Relaxed structures: Ni5Cu3In4

Hydrostatic pressure was applied to Ni5Cu3In4. The atoms and the lattice relaxed at each pressure.

Ni5Cu3In4 (P3m1), at 4 GPa, relaxed in r2SCAN (VASP):
{"group": "P3m1", "cell": {"a": 4.225, "c": 10.523}, "sites": [["Cu", "1a", 0, 0, 0.0001], ["Cu", "1b", "1/3", "2/3", 0.0818], ["Cu", "1b", "1/3", "2/3", 0.5832], ["In", "1b", "1/3", "2/3", 0.3453], ["In", "1b", "1/3", "2/3", 0.8414], ["In", "1c", "2/3", "1/3", 0.1591], ["In", "1c", "2/3", "1/3", 0.655], ["Ni", "1a", 0, 0, 0.2542], ["Ni", "1a", 0, 0, 0.5009], ["Ni", "1a", 0, 0, 0.7511], ["Ni", "1c", "2/3", "1/3", 0.4132], ["Ni", "1c", "2/3", "1/3", 0.9145]]}

Ni5Cu3In4 (P3m1), at 4 GPa, relaxed in PBEsol (VASP):
{"group": "P3m1", "cell": {"a": 4.205, "c": 10.472}, "sites": [["Cu", "1a", 0, 0, 0.0003], ["Cu", "1b", "1/3", "2/3", 0.082], ["Cu", "1b", "1/3", "2/3", 0.5835], ["In", "1b", "1/3", "2/3", 0.3454], ["In", "1b", "1/3", "2/3", 0.8415], ["In", "1c", "2/3", "1/3", 0.1589], ["In", "1c", "2/3", "1/3", 0.6549], ["Ni", "1a", 0, 0, 0.2543], ["Ni", "1a", 0, 0, 0.5009], ["Ni", "1a", 0, 0, 0.7515], ["Ni", "1c", "2/3", "1/3", 0.4128], ["Ni", "1c", "2/3", "1/3", 0.9141]]}

Ni5Cu3In4 (P3m1), at 8 GPa, relaxed in r2SCAN (VASP):
{"group": "P3m1", "cell": {"a": 4.194, "c": 10.436}, "sites": [["Cu", "1a", 0, 0, 0.0002], ["Cu", "1b", "1/3", "2/3", 0.082], ["Cu", "1b", "1/3", "2/3", 0.5831], ["In", "1b", "1/3", "2/3", 0.3449], ["In", "1b", "1/3", "2/3", 0.8413], ["In", "1c", "2/3", "1/3", 0.1592], ["In", "1c", "2/3", "1/3", 0.6554], ["Ni", "1a", 0, 0, 0.2537], ["Ni", "1a", 0, 0, 0.5009], ["Ni", "1a", 0, 0, 0.7512], ["Ni", "1c", "2/3", "1/3", 0.4135], ["Ni", "1c", "2/3", "1/3", 0.9146]]}

Ni5Cu3In4 (P3m1), at 8 GPa, relaxed in PBEsol (VASP):
{"group": "P3m1", "cell": {"a": 4.174, "c": 10.386}, "sites": [["Cu", "1a", 0, 0, 0.0004], ["Cu", "1b", "1/3", "2/3", 0.0821], ["Cu", "1b", "1/3", "2/3", "7/12"], ["In", "1b", "1/3", "2/3", 0.3449], ["In", "1b", "1/3", "2/3", 0.8413], ["In", "1c", "2/3", "1/3", 0.1591], ["In", "1c", "2/3", "1/3", 0.6553], ["Ni", "1a", 0, 0, 0.2538], ["Ni", "1a", 0, 0, 0.5009], ["Ni", "1a", 0, 0, 0.7515], ["Ni", "1c", "2/3", "1/3", 0.4131], ["Ni", "1c", "2/3", "1/3", 0.9143]]}

Ni5Cu3In4 (P3m1), at 12 GPa, relaxed in r2SCAN (VASP):
{"group": "P3m1", "cell": {"a": 4.165, "c": 10.36}, "sites": [["Cu", "1a", 0, 0, 0.0003], ["Cu", "1b", "1/3", "2/3", 0.0818], ["Cu", "1b", "1/3", "2/3", 0.5829], ["In", "1b", "1/3", "2/3", 0.3446], ["In", "1b", "1/3", "2/3", 0.8411], ["In", "1c", "2/3", "1/3", 0.1594], ["In", "1c", "2/3", "1/3", 0.6557], ["Ni", "1a", 0, 0, 0.2534], ["Ni", "1a", 0, 0, 0.5009], ["Ni", "1a", 0, 0, 0.7513], ["Ni", "1c", "2/3", "1/3", 0.4138], ["Ni", "1c", "2/3", "1/3", 0.9148]]}

Ni5Cu3In4 (P3m1), at 12 GPa, relaxed in PBEsol (VASP):
{"group": "P3m1", "cell": {"a": 4.147, "c": 10.311}, "sites": [["Cu", "1a", 0, 0, 0.0004], ["Cu", "1b", "1/3", "2/3", 0.082], ["Cu", "1b", "1/3", "2/3", 0.5831], ["In", "1b", "1/3", "2/3", 0.3445], ["In", "1b", "1/3", "2/3", 0.8411], ["In", "1c", "2/3", "1/3", 0.1592], ["In", "1c", "2/3", "1/3", 0.6557], ["Ni", "1a", 0, 0, 0.2535], ["Ni", "1a", 0, 0, 0.501], ["Ni", "1a", 0, 0, 0.7516], ["Ni", "1c", "2/3", "1/3", 0.4134], ["Ni", "1c", "2/3", "1/3", 0.9145]]}

Ni5Cu3In4 (P3m1), at 16 GPa, relaxed in r2SCAN (VASP):
{"group": "P3m1", "cell": {"a": 4.14, "c": 10.29}, "sites": [["Cu", "1a", 0, 0, 0.0004], ["Cu", "1b", "1/3", "2/3", 0.0819], ["Cu", "1b", "1/3", "2/3", 0.5829], ["In", "1b", "1/3", "2/3", 0.3443], ["In", "1b", "1/3", "2/3", 0.841], ["In", "1c", "2/3", "1/3", 0.1594], ["In", "1c", "2/3", "1/3", 0.656], ["Ni", "1a", 0, 0, 0.2531], ["Ni", "1a", 0, 0, 0.5009], ["Ni", "1a", 0, 0, 0.7513], ["Ni", "1c", "2/3", "1/3", 0.4139], ["Ni", "1c", "2/3", "1/3", 0.9149]]}

Ni5Cu3In4 (P3m1), at 16 GPa, relaxed in PBEsol (VASP):
{"group": "P3m1", "cell": {"a": 4.122, "c": 10.242}, "sites": [["Cu", "1a", 0, 0, 0.0005], ["Cu", "1b", "1/3", "2/3", 0.082], ["Cu", "1b", "1/3", "2/3", 0.5831], ["In", "1b", "1/3", "2/3", 0.3442], ["In", "1b", "1/3", "2/3", 0.8409], ["In", "1c", "2/3", "1/3", 0.1593], ["In", "1c", "2/3", "1/3", 0.6559], ["Ni", "1a", 0, 0, 0.2533], ["Ni", "1a", 0, 0, 0.501], ["Ni", "1a", 0, 0, 0.7516], ["Ni", "1c", "2/3", "1/3", 0.4136], ["Ni", "1c", "2/3", "1/3", 0.9146]]}
